Orthorhombic CoPt2NiAl4 from first principles

The starting structure is that of NiAl (Pm-3m), with 1/2 of the Ni replaced by Pt and 1/4 of the Ni replaced by Co in one ordered arrangement.

VASP relaxed the cell in PBEsol, with PBE PAW potentials (Al, Co, Ni, Pt), a 450 eV cutoff, Gaussian smearing of 0.1 eV. That geometry also served for the hybrid HSE06 (our DFT code) and r2SCAN (VASP). A copy was also relaxed with the machine-learned potential MACE-MPA-0.

Computing times, on virtual CPUs of a shared AMD EPYC server
Method | k-points | One run
PBEsol (VASP) | 14×7×7 | not given
r2SCAN (VASP) | 14×7×7 | not given
MGGAC (VASP) | 14×7×7 | not given
HSE06 (our DFT code) | 13×7×7 | 64 s on 16 CPUs
MACE-MPA-0 | n/a | under 1 s on 1 CPU
PBEsol+DMFT (w2dynamics) | 12×6×6 | not given
One run is the wall time to compute the 8-atom cell from scratch, at fixed geometry with those k-points, plus any analysis of its bands, orbitals and charges, which differs between methods. DMFT's k-points and times are for primitive cells, which can have fewer atoms, and one run covers its bands and all the iterations of its loop.

HSE06 tends to make a metal's bands too wide and its moments too large, so a GGA is often nearer to measurement. The density of states is a broadened average over interpolated bands, and can be 20% or more from the value at the Fermi level itself. Bulk CoPt2NiAl4 was computed with parallel spins. At its relaxed geometry under PBEsol, one antiparallel start ends within 15 meV per magnetic atom, so the true order is left open.

Property | Method and value
Formation energy (eV/atom) | PBEsol gives −0.791, MACE-MPA-0 gives −0.781
Spin moment per atom (μB) | PBEsol gives 0.09, HSE06 gives 0.21, r2SCAN gives 0.15
Volume per atom (Å³) | PBEsol gives 12.94, MACE-MPA-0 gives 13.17
Bulk modulus (GPa) | MACE-MPA-0 gives 193
Density of states within 0.4 eV of E_F (states/eV per atom) | PBEsol gives 0.46, HSE06 gives 0.24, r2SCAN gives 0.34
Shear modulus (GPa) | MACE-MPA-0 gives 51

It has no band gap in PBEsol. It has none in HSE06 either. The force field EAM has no result, as it relaxes the crystal to another structure. Dynamical mean-field theory (PBEsol+DMFT in w2dynamics; U = 7.3 eV and J = 0.88 eV on Co d; U = 8.5 eV and J = 0.93 eV on Ni d) describes the paramagnet at 600 K. Such results depend on U and J. The paramagnet is a Fermi liquid. It has a mass enhancement of 1.4 and no large unscreened d moment.

At 0 K, MACE-MPA-0 finds no imaginary vibration in a supercell of 16 atoms.

The crystal is orthorhombic, Pmmm (No. 47), with a = 2.951 Å, b = 5.841 Å, c = 6.004 Å. Its sites are Al 4v (1/2, 0.270, 0.251); Co 1g (0, 1/2, 1/2); Ni 1e (0, 1/2, 0); Pt 1a (0, 0, 0), 1c (0, 0, 1/2).